Relaxed structures: Sc3Pt2Al

In Sc3Pt2Al, a fraction x of the Al atoms was replaced by Ga. Every composition used one cell of 12 atoms with 2 of these sites, and the atoms and the lattice relaxed.

Sc3Pt2Al (Immm), relaxed in PBEsol (VASP):
{"group": "Immm", "cell": {"a": 3.559, "b": 4.329, "c": 14.412}, "sites": [["Al", "2c", 0, 0, 0.5], ["Pt", "4j", 0, 0.5, 0.3632], ["Sc", "2a", 0, 0, 0], ["Sc", "4j", 0, 0.5, 0.1767]]}

Sc6Pt4AlGa (C2/m), relaxed in PBEsol (VASP):
{"group": "C2/m", "cell": {"a": 5.581, "b": 14.487, "c": 5.581, "beta": 101.98}, "sites": [["Al", "2b", 0, 0.5, 0], ["Ga", "2c", 0, 0, 0.5], ["Pt", "8j", 0.2447, 0.3618, 0.7536], ["Sc", "2a", 0, 0, 0], ["Sc", "2d", 0, 0.5, 0.5], ["Sc", "8j", 0.2472, 0.1763, 0.7493]]}

Sc3Pt2Ga (Immm), relaxed in r2SCAN (VASP):
{"group": "Immm", "cell": {"a": 3.525, "b": 4.358, "c": 14.665}, "sites": [["Ga", "2c", 0, 0, 0.5], ["Pt", "4j", 0, 0.5, 0.3609], ["Sc", "2a", 0, 0, 0], ["Sc", "4j", 0, 0.5, 0.1761]]}

Sc3Pt2Ga (Immm), relaxed in PBEsol (VASP):
{"group": "Immm", "cell": {"a": 3.482, "b": 4.332, "c": 14.549}, "sites": [["Ga", "2c", 0, 0, 0.5], ["Pt", "4j", 0, 0.5, 0.3606], ["Sc", "2a", 0, 0, 0], ["Sc", "4j", 0, 0.5, 0.176]]}
